Crystal record: In5Sb3Te3 (Pmm2)

In5Sb3Te3 was derived from Al5Sb3Te3 (Pmm2) by replacing Al by In.

We optimised the atoms and lattice with plane-wave HSE06 in our DFT code, keeping the symmetry. For comparison we relaxed it with r2SCAN (our DFT code).

Computing times, on virtual CPUs of a shared AMD EPYC server
Method | k-points | One run
HSE06 (our DFT code) | 6×2×4 | 1.7 min on 4 CPUs
HSE06 (VASP) | 5×2×3 | not given
r2SCAN (our DFT code) | 6×2×4 | 1.9 min on 1 CPU
rMS-RPBEl (VASP) | 6×2×4 | not given
sX-LDA (VASP) | 3×1×2 | not given
One run is the wall time to compute the 11-atom cell from scratch, at fixed geometry with those k-points, plus any analysis of its bands, orbitals and charges, which differs between methods. Semilocal runs correct the energies, forces and stresses of HSE06 (VASP) for a coarse k-mesh, and a single run's time leaves them out.

Spin-orbit coupling is left out of the properties listed below, though the crystal holds Sb and Te.

Band gap (eV): HSE06 gives 0.64, r2SCAN gives 0.27
Formation energy (eV/atom): HSE06 gives −0.313, r2SCAN gives −0.329
Volume per atom (Å³): HSE06 gives 36.70, r2SCAN gives 36.71

In HSE06 the gap is direct; the valence edge is mainly Te p; the conduction edge is mainly In s and Sb s. PBEsol in our DFT code disagrees on the formation energy, giving −0.143 eV/atom. Local-orbital PBEsol in the program CP2K disagrees on the formation energy, giving −0.145 eV/atom. mBJ in the program VASP has no result, as it failed a test of convergence.

At 0 K, PBEsol in our DFT code finds no imaginary vibration at the zone centre.

The crystal is orthorhombic (Pmm2). Its primitive cell in JSON:
{"lattice_angstrom": [[4.5539, 0.0, 0.0], [0.0, 13.6468, 0.0], [0.0, 0.0, 6.4959]], "species": ["In", "In", "In", "In", "In", "Sb", "Sb", "Sb", "Te", "Te", "Te"], "fractional": [[0.0, 0.0, 0.0012], [0.0, 0.3423, 0.0115], [0.0, 0.6577, 0.0115], [0.5, 0.1701, 0.5047], [0.5, 0.8299, 0.5047], [0.5, 0.0, 0.2564], [0.0, 0.1722, 0.7605], [0.0, 0.8278, 0.7605], [0.0, 0.5, 0.7516], [0.5, 0.3481, 0.2819], [0.5, 0.6519, 0.2819]]}